Relaxed structures: SiGe7

In SiGe7, every Si atom was replaced by C or Sn. Each began in the structure of SiGe7, and the atoms and the lattice relaxed within its symmetry.

Ge7C (P-43m), relaxed in PBEsol (GPAW):
{"group": "P-43m", "cell": {"a": 5.415}, "sites": [["C", "1a", 0, 0, 0], ["Ge", "3c", 0, 0.5, 0.5], ["Ge", "4e", 0.2245, 0.2245, 0.2245]]}

Ge7C (P-43m), relaxed in PBE (CP2K):
{"group": "P-43m", "cell": {"a": 5.5}, "sites": [["C", "1a", 0, 0, 0], ["Ge", "3c", 0, 0.5, 0.5], ["Ge", "4e", 0.2256, 0.2256, 0.2256]]}

SnGe7 (P-43m), relaxed in PBEsol (GPAW):
{"group": "P-43m", "cell": {"a": 5.797}, "sites": [["Ge", "3c", 0, 0.5, 0.5], ["Ge", "4e", 0.2582, 0.2582, 0.2582], ["Sn", "1a", 0, 0, 0]]}
